Relaxed structures: Al6MoO12

Shear strain was applied to Al6MoO12 between [11-20] and [1-100]. The strain is the decrease of the right angle between them, in hundredths of a radian. Only the atoms relaxed in the strained cells.

Al6MoO12 (R-3), +1.12% shear strain between [11-20] and [1-100], relaxed in r2SCAN (VASP):
{"group": "P-1", "cell": {"a": 5.616, "b": 5.637, "c": 5.658, "alpha": 99.67, "beta": 99.27, "gamma": 98.87}, "sites": [["Al", "2i", 0.144, 0.6035, 0.3482], ["Al", "2i", 0.3473, 0.1436, 0.6034], ["Al", "2i", 0.3971, 0.6531, 0.856], ["Mo", "1a", 0, 0, 0], ["O", "2i", 0.056, 0.6844, 0.8704], ["O", "2i", 0.1287, 0.944, 0.3143], ["O", "2i", 0.1794, 0.3957, 0.581], ["O", "2i", 0.3155, 0.1291, 0.945], ["O", "2i", 0.3964, 0.583, 0.1793], ["O", "2i", 0.4173, 0.8203, 0.6037]]}

Al6MoO12 (R-3), +1.12% shear strain between [11-20] and [1-100], relaxed in PBEsol (VASP):
{"group": "P-1", "cell": {"a": 5.626, "b": 5.647, "c": 5.668, "alpha": 99.67, "beta": 99.27, "gamma": 98.86}, "sites": [["Al", "2i", 0.1437, 0.6043, 0.3475], ["Al", "2i", 0.3465, 0.1432, 0.6043], ["Al", "2i", 0.3963, 0.6538, 0.8564], ["Mo", "1a", 0, 0, 0], ["O", "2i", 0.0548, 0.6845, 0.871], ["O", "2i", 0.1281, 0.945, 0.3141], ["O", "2i", 0.1792, 0.396, 0.5815], ["O", "2i", 0.3154, 0.1284, 0.946], ["O", "2i", 0.3966, 0.5835, 0.1789], ["O", "2i", 0.4169, 0.8205, 0.6034]]}

Al6MoO12 (R-3), +2.25% shear strain between [11-20] and [1-100], relaxed in r2SCAN (VASP):
{"group": "P-1", "cell": {"a": 5.595, "b": 5.637, "c": 5.68, "alpha": 100.07, "beta": 99.27, "gamma": 98.46}, "sites": [["Al", "2i", 0.1441, 0.6038, 0.3489], ["Al", "2i", 0.3471, 0.1434, 0.6036], ["Al", "2i", 0.3976, 0.6537, 0.8558], ["Mo", "1a", 0, 0, 0], ["O", "2i", 0.0564, 0.6838, 0.87], ["O", "2i", 0.1282, 0.9437, 0.3134], ["O", "2i", 0.1794, 0.3953, 0.5797], ["O", "2i", 0.3159, 0.129, 0.9457], ["O", "2i", 0.3967, 0.5838, 0.1791], ["O", "2i", 0.4169, 0.8201, 0.6035]]}

Al6MoO12 (R-3), +2.25% shear strain between [11-20] and [1-100], relaxed in PBEsol (VASP):
{"group": "P-1", "cell": {"a": 5.605, "b": 5.647, "c": 5.69, "alpha": 100.07, "beta": 99.27, "gamma": 98.46}, "sites": [["Al", "2i", 0.1438, 0.6045, 0.3482], ["Al", "2i", 0.3463, 0.1428, 0.6045], ["Al", "2i", 0.3967, 0.6544, 0.8562], ["Mo", "1a", 0, 0, 0], ["O", "2i", 0.055, 0.6839, 0.8705], ["O", "2i", 0.1276, 0.9447, 0.3133], ["O", "2i", 0.1792, 0.3956, 0.5803], ["O", "2i", 0.3158, 0.1282, 0.9467], ["O", "2i", 0.3969, 0.5843, 0.1786], ["O", "2i", 0.4165, 0.8202, 0.6032]]}

Al6MoO12 (R-3), +3.38% shear strain between [11-20] and [1-100], relaxed in r2SCAN (VASP):
{"group": "P-1", "cell": {"a": 5.573, "b": 5.638, "c": 5.701, "alpha": 100.47, "beta": 99.28, "gamma": 98.05}, "sites": [["Al", "2i", 0.1442, 0.6041, 0.3496], ["Al", "2i", 0.3469, 0.1432, 0.6037], ["Al", "2i", 0.398, 0.6542, 0.8556], ["Mo", "1a", 0, 0, 0], ["O", "2i", 0.0567, 0.6832, 0.8697], ["O", "2i", 0.1276, 0.9434, 0.3127], ["O", "2i", 0.1793, 0.3949, 0.5783], ["O", "2i", 0.3163, 0.129, 0.9466], ["O", "2i", 0.3971, 0.5847, 0.1791], ["O", "2i", 0.4163, 0.82, 0.6033]]}

Al6MoO12 (R-3), +3.38% shear strain between [11-20] and [1-100], relaxed in PBEsol (VASP):
{"group": "P-1", "cell": {"a": 5.583, "b": 5.648, "c": 5.711, "alpha": 100.47, "beta": 99.27, "gamma": 98.05}, "sites": [["Al", "2i", 0.144, 0.6048, 0.3489], ["Al", "2i", 0.3461, 0.1426, 0.6046], ["Al", "2i", 0.3972, 0.655, 0.8561], ["Mo", "1a", 0, 0, 0], ["O", "2i", 0.0552, 0.6833, 0.8702], ["O", "2i", 0.1271, 0.9444, 0.3125], ["O", "2i", 0.1792, 0.3953, 0.579], ["O", "2i", 0.3162, 0.128, 0.9475], ["O", "2i", 0.3972, 0.5852, 0.1784], ["O", "2i", 0.416, 0.8199, 0.603]]}
